Relaxed structures: TiSn2SiO8

In TiSn2SiO8, every Ti atom was replaced by C, Zr or Hf. Each began in the structure of TiSn2SiO8, and the atoms and the lattice relaxed within its symmetry.

ZrSn2SiO8 (P3m1), held on the lattice of TiSn2SiO8, relaxed in PBEsol:
{"group": "P3m1", "cell": {"a": 5.875, "c": 9.763}, "sites": [["O", "1a", 0, 0, 0.2211], ["O", "1b", "1/3", "2/3", 0.7724], ["O", "3d", 0.1504, 0.3008, 0.0074], ["O", "3d", 0.168, 0.336, 0.4906], ["Si", "1a", 0, 0, 0.0584], ["Sn", "1a", 0, 0, 0.4125], ["Sn", "1b", "1/3", "2/3", 0.9652], ["Zr", "1b", "1/3", "2/3", 0.5764]]}
